Crystal record: In3Al2GaS3Se3 (Cm)

In3Al2GaS3Se3 was built from InGaSSe (P3m1; itself made from InSe by substitution) by replacing 66.7% of the Ga by Al in an ordered pattern.

The geometry is from PBE+D3(BJ) (our DFT code, 420 eV cutoff) under symmetry constraints. Single-point runs followed with the hybrid PBE0@PBE (GPAW). Values from the machine-learned potential PET-OMat-S+D3(BJ) follow a separate relaxation.

Computing times, on virtual CPUs of a shared Intel Xeon (Granite Rapids) server
Method | k-points | One run
PBE+D3(BJ) (our DFT code) | 4×4×1 | 2.1 min on 2 CPUs
r2SCAN+rVV10 (our DFT code) | 4×4×1 | 76 s on 2 CPUs
PBE0@PBE (GPAW) | 2×2×1 | not given
PET-OMat-S+D3(BJ) | n/a | 1.1 s on 1 CPU
One run is the wall time to compute the 24-atom cell from scratch, at fixed geometry with those k-points, plus any analysis of its bands, orbitals and charges, which differs between methods.

The formation energy's elemental references include the S8 molecule.

Monoclinic, Cm (No. 8), with a = 6.573 Å, b = 11.385 Å, c = 16.135 Å, β = 90.0°
S 4b (0.336, 0.3309, 0.8372), 2a (0.329, 0, 0.8372), 4b (0.167, 0.1675, 0.6532), 2a (0.665, 0, 0.6533)
Al 4b (0.500, 0.1667, 0.5986), 4b (0.167, 0.1667, 0.0824)
Ga 2a (0.000, 0, 0.5867), 2a (0.667, 0, 0.0715)
Se 4b (0.332, 0.3346, 0.1495), 2a (0.336, 0, 0.1494), 4b (0.170, 0.1701, 0.3421), 2a (0.660, 0, 0.3420)
In 4b (0.500, 0.1666, 0.4339), 2a (0.000, 0, 0.4232), 4b (0.167, 0.1667, 0.9174), 2a (0.667, 0, 0.9083)

Band gap (eV): PBE+D3(BJ) gives 1.04, PBE0@PBE gives 2.51
Formation energy (eV/atom): PBE+D3(BJ) gives −0.610, PET-OMat-S+D3(BJ) gives −0.609
Volume per atom (Å³): PBE+D3(BJ) gives 25.16, PET-OMat-S+D3(BJ) gives 25.12
Bulk modulus (GPa): PET-OMat-S+D3(BJ) gives 31

In PBE+D3(BJ) the gap is direct in this ordered cell; the valence edge is mainly S p and Se p.

At 0 K, PET-OMat-S+D3(BJ) finds no imaginary vibration at the zone centre.